Relaxed structures: PbSiGe2

Biaxial strain was applied to PbSiGe2 in the (001) plane. Positive strain is tensile. Indices refer to the conventional cell of the ordered crystal (Pmm2). On the tetragonal axes of the simpler crystal in which Si and Pb aren't told apart, (001) is of the type {001}. The atoms and the rest of the lattice relaxed, so that the only stress is the imposed one.

PbSiGe2 (Pmm2), -1.5% biaxial strain in the (001) plane, relaxed in r2SCAN:
{"group": "Pmm2", "cell": {"a": 4.108, "b": 4.111, "c": 12.173}, "sites": [["Ge", "1a", 0, 0, 0.018], ["Ge", "1c", 0.5, 0, 0.1317], ["Ge", "1c", 0.5, 0, 0.6342], ["Ge", "1d", 0.5, 0.5, 0.2479], ["Pb", "1a", 0, 0, 0.4922], ["Pb", "1b", 0, 0.5, 0.8776], ["Si", "1b", 0, 0.5, 0.357], ["Si", "1d", 0.5, 0.5, 0.7415]]}

PbSiGe2 (Pmm2), -1.5% biaxial strain in the (001) plane, relaxed in PBEsol:
{"group": "Pmm2", "cell": {"a": 4.086, "b": 4.112, "c": 12.204}, "sites": [["Ge", "1a", 0, 0, 0.0181], ["Ge", "1c", 0.5, 0, 0.1322], ["Ge", "1c", 0.5, 0, 0.6347], ["Ge", "1d", 0.5, 0.5, 0.2477], ["Pb", "1a", 0, 0, 0.4914], ["Pb", "1b", 0, 0.5, 0.8781], ["Si", "1b", 0, 0.5, 0.3568], ["Si", "1d", 0.5, 0.5, 0.741]]}

PbSiGe2 (Pmm2), -1.5% biaxial strain in the (001) plane, relaxed in HSE06:
{"group": "Pmm2", "cell": {"a": 4.114, "b": 4.114, "c": 12.095}, "sites": [["Ge", "1a", 0, 0, 0.0168], ["Ge", "1c", 0.5, 0, 0.1315], ["Ge", "1c", 0.5, 0, 0.6336], ["Ge", "1d", 0.5, 0.5, 0.2482], ["Pb", "1a", 0, 0, 0.4926], ["Pb", "1b", 0, 0.5, 0.8771], ["Si", "1b", 0, 0.5, 0.3582], ["Si", "1d", 0.5, 0.5, 0.742]]}

PbSiGe2 (Pmm2), -0.75% biaxial strain in the (001) plane, relaxed in r2SCAN:
{"group": "Pmm2", "cell": {"a": 4.139, "b": 4.142, "c": 12.097}, "sites": [["Ge", "1a", 0, 0, 0.0179], ["Ge", "1c", 0.5, 0, 0.1317], ["Ge", "1c", 0.5, 0, 0.6341], ["Ge", "1d", 0.5, 0.5, 0.2479], ["Pb", "1a", 0, 0, 0.4922], ["Pb", "1b", 0, 0.5, 0.8775], ["Si", "1b", 0, 0.5, 0.3571], ["Si", "1d", 0.5, 0.5, 0.7416]]}

PbSiGe2 (Pmm2), -0.75% biaxial strain in the (001) plane, relaxed in PBEsol:
{"group": "Pmm2", "cell": {"a": 4.117, "b": 4.144, "c": 12.118}, "sites": [["Ge", "1a", 0, 0, 0.018], ["Ge", "1c", 0.5, 0, 0.1322], ["Ge", "1c", 0.5, 0, 0.6346], ["Ge", "1d", 0.5, 0.5, 0.2477], ["Pb", "1a", 0, 0, 0.4914], ["Pb", "1b", 0, 0.5, 0.8781], ["Si", "1b", 0, 0.5, 0.3569], ["Si", "1d", 0.5, 0.5, 0.7411]]}

PbSiGe2 (Pmm2), -0.75% biaxial strain in the (001) plane, relaxed in HSE06:
{"group": "Pmm2", "cell": {"a": 4.145, "b": 4.145, "c": 12.025}, "sites": [["Ge", "1a", 0, 0, 0.0168], ["Ge", "1c", 0.5, 0, 0.1315], ["Ge", "1c", 0.5, 0, 0.6335], ["Ge", "1d", 0.5, 0.5, 0.2482], ["Pb", "1a", 0, 0, 0.4926], ["Pb", "1b", 0, 0.5, 0.8771], ["Si", "1b", 0, 0.5, 0.3582], ["Si", "1d", 0.5, 0.5, 0.7421]]}

PbSiGe2 (Pmm2), +0.75% biaxial strain in the (001) plane, relaxed in r2SCAN:
{"group": "Pmm2", "cell": {"a": 4.202, "b": 4.205, "c": 11.948}, "sites": [["Ge", "1a", 0, 0, 0.0178], ["Ge", "1c", 0.5, 0, 0.1317], ["Ge", "1c", 0.5, 0, 0.6339], ["Ge", "1d", 0.5, 0.5, 0.2479], ["Pb", "1a", 0, 0, 0.4922], ["Pb", "1b", 0, 0.5, 0.8775], ["Si", "1b", 0, 0.5, 0.3572], ["Si", "1d", 0.5, 0.5, 0.7418]]}

PbSiGe2 (Pmm2), +0.75% biaxial strain in the (001) plane, relaxed in PBEsol:
{"group": "Pmm2", "cell": {"a": 4.179, "b": 4.206, "c": 11.95}, "sites": [["Ge", "1a", 0, 0, 0.018], ["Ge", "1c", 0.5, 0, 0.1322], ["Ge", "1c", 0.5, 0, 0.6345], ["Ge", "1d", 0.5, 0.5, 0.2476], ["Pb", "1a", 0, 0, 0.4914], ["Pb", "1b", 0, 0.5, 0.878], ["Si", "1b", 0, 0.5, 0.357], ["Si", "1d", 0.5, 0.5, 0.7412]]}

PbSiGe2 (Pmm2), +0.75% biaxial strain in the (001) plane, relaxed in HSE06:
{"group": "Pmm2", "cell": {"a": 4.208, "b": 4.208, "c": 11.887}, "sites": [["Ge", "1a", 0, 0, 0.0168], ["Ge", "1c", 0.5, 0, 0.1316], ["Ge", "1c", 0.5, 0, 0.6333], ["Ge", "1d", 0.5, 0.5, 0.2482], ["Pb", "1a", 0, 0, 0.4925], ["Pb", "1b", 0, 0.5, 0.877], ["Si", "1b", 0, 0.5, 0.3583], ["Si", "1d", 0.5, 0.5, 0.7422]]}

PbSiGe2 (Pmm2), +1.5% biaxial strain in the (001) plane, relaxed in r2SCAN:
{"group": "Pmm2", "cell": {"a": 4.233, "b": 4.236, "c": 11.875}, "sites": [["Ge", "1a", 0, 0, 0.0178], ["Ge", "1c", 0.5, 0, 0.1318], ["Ge", "1c", 0.5, 0, 0.6338], ["Ge", "1d", 0.5, 0.5, 0.2478], ["Pb", "1a", 0, 0, 0.4922], ["Pb", "1b", 0, 0.5, 0.8775], ["Si", "1b", 0, 0.5, 0.3573], ["Si", "1d", 0.5, 0.5, 0.7419]]}

PbSiGe2 (Pmm2), +1.5% biaxial strain in the (001) plane, relaxed in PBEsol:
{"group": "Pmm2", "cell": {"a": 4.21, "b": 4.238, "c": 11.864}, "sites": [["Ge", "1a", 0, 0, 0.018], ["Ge", "1c", 0.5, 0, 0.1323], ["Ge", "1c", 0.5, 0, 0.6344], ["Ge", "1d", 0.5, 0.5, 0.2476], ["Pb", "1a", 0, 0, 0.4914], ["Pb", "1b", 0, 0.5, 0.878], ["Si", "1b", 0, 0.5, 0.357], ["Si", "1d", 0.5, 0.5, 0.7413]]}

PbSiGe2 (Pmm2), +1.5% biaxial strain in the (001) plane, relaxed in HSE06:
{"group": "Pmm2", "cell": {"a": 4.239, "b": 4.239, "c": 11.818}, "sites": [["Ge", "1a", 0, 0, 0.0168], ["Ge", "1c", 0.5, 0, 0.1317], ["Ge", "1c", 0.5, 0, 0.6332], ["Ge", "1d", 0.5, 0.5, 0.2481], ["Pb", "1a", 0, 0, 0.4925], ["Pb", "1b", 0, 0.5, 0.877], ["Si", "1b", 0, 0.5, 0.3583], ["Si", "1d", 0.5, 0.5, 0.7423]]}

PbSiGe2 (Pmm2), +1.5% biaxial strain in the (001) plane, other dimensions held, relaxed in r2SCAN:
{"group": "Pmm2", "cell": {"a": 4.233, "b": 4.236, "c": 12.024}, "sites": [["Ge", "1a", 0, 0, 0.0178], ["Ge", "1c", 0.5, 0, 0.1317], ["Ge", "1c", 0.5, 0, 0.6338], ["Ge", "1d", 0.5, 0.5, 0.2479], ["Pb", "1a", 0, 0, 0.4921], ["Pb", "1b", 0, 0.5, 0.8776], ["Si", "1b", 0, 0.5, 0.3573], ["Si", "1d", 0.5, 0.5, 0.7418]]}

PbSiGe2 (Pmm2), +1.5% biaxial strain in the (001) plane, other dimensions held, relaxed in PBEsol:
{"group": "Pmm2", "cell": {"a": 4.21, "b": 4.238, "c": 12.035}, "sites": [["Ge", "1a", 0, 0, 0.018], ["Ge", "1c", 0.5, 0, 0.1322], ["Ge", "1c", 0.5, 0, 0.6344], ["Ge", "1d", 0.5, 0.5, 0.2477], ["Pb", "1a", 0, 0, 0.4913], ["Pb", "1b", 0, 0.5, 0.8781], ["Si", "1b", 0, 0.5, 0.357], ["Si", "1d", 0.5, 0.5, 0.7413]]}

PbSiGe2 (Pmm2), +1.5% biaxial strain in the (001) plane, other dimensions held, relaxed in HSE06:
{"group": "Pmm2", "cell": {"a": 4.239, "b": 4.239, "c": 11.955}, "sites": [["Ge", "1a", 0, 0, 0.0167], ["Ge", "1c", 0.5, 0, 0.1316], ["Ge", "1c", 0.5, 0, 0.6332], ["Ge", "1d", 0.5, 0.5, 0.2482], ["Pb", "1a", 0, 0, 0.4925], ["Pb", "1b", 0, 0.5, 0.8771], ["Si", "1b", 0, 0.5, 0.3584], ["Si", "1d", 0.5, 0.5, 0.7423]]}
